Computed properties of W2Re2S4Te3Se (Pm)

This crystal was derived from WReS2Se2 (Pm; itself made from WSe2 by substitution) by replacing 75% of the Se by Te in an ordered pattern.

VASP relaxed the cell in PBE+D3(BJ), with PBE PAW potentials (S, Se, Te, W_sv, Re), a 450 eV cutoff, Gaussian smearing of 0.1 eV. That geometry also served for r2SCAN+rVV10 (VASP).

Computing times, on virtual CPUs of a shared server
Method | k-points | One run
PBE+D3(BJ) (VASP) | 6×10×3 | 3.7 min on 16 CPUs
r2SCAN+rVV10 (VASP) | 6×10×3 | 52 min on 8 CPUs
One run is the wall time to compute the 12-atom cell from scratch, at fixed geometry with those k-points, plus any analysis of its bands, orbitals and charges, which differs between methods.

A machine-learned potential finds that this structure, once disturbed, distorts and gains at least 7 meV per atom. The density of states is a broadened average over interpolated bands, and can be 20% or more from the value at the Fermi level itself. The formation energy's elemental references include the S8 molecule. The spins were started parallel, and another order may lie lower.

data_W2Re2S4Te3Se
_symmetry_space_group_name_H-M 'Pm'
_symmetry_Int_Tables_number 6
_cell_length_a 5.63
_cell_length_b 3.296
_cell_length_c 12.971
_cell_angle_alpha 90
_cell_angle_beta 92.76
_cell_angle_gamma 90
loop_
_atom_site_label
_atom_site_fract_x
_atom_site_fract_y
_atom_site_fract_z
S1 0.176 0 0.627
S2 0.6854 0.5 0.6213
S3 0.8171 0 0.3806
S4 0.7091 0.5 0.855
Se1 0.2976 0.5 0.1383
Te1 0.3239 0.5 0.3987
Te2 0.2079 0 0.8911
Te3 0.7867 0 0.0961
W1 0.3663 0.5 0.7386
W2 0.6729 0.5 0.2578
Re1 0.1077 0 0.2563
Re2 0.8496 0 0.7394

Property | Method and value
Formation energy (eV/atom) | PBE+D3(BJ) gives −0.338
Spin moment per atom (μB) | PBE+D3(BJ) gives 0.02, r2SCAN+rVV10 gives 0.04
Volume per atom (Å³) | PBE+D3(BJ) gives 20.03
Density of states within 0.4 eV of E_F (states/eV per atom) | PBE+D3(BJ) gives 0.43, r2SCAN+rVV10 gives 0.38

It has no band gap in PBE+D3(BJ), and the states at the Fermi level are mainly Re d and W d.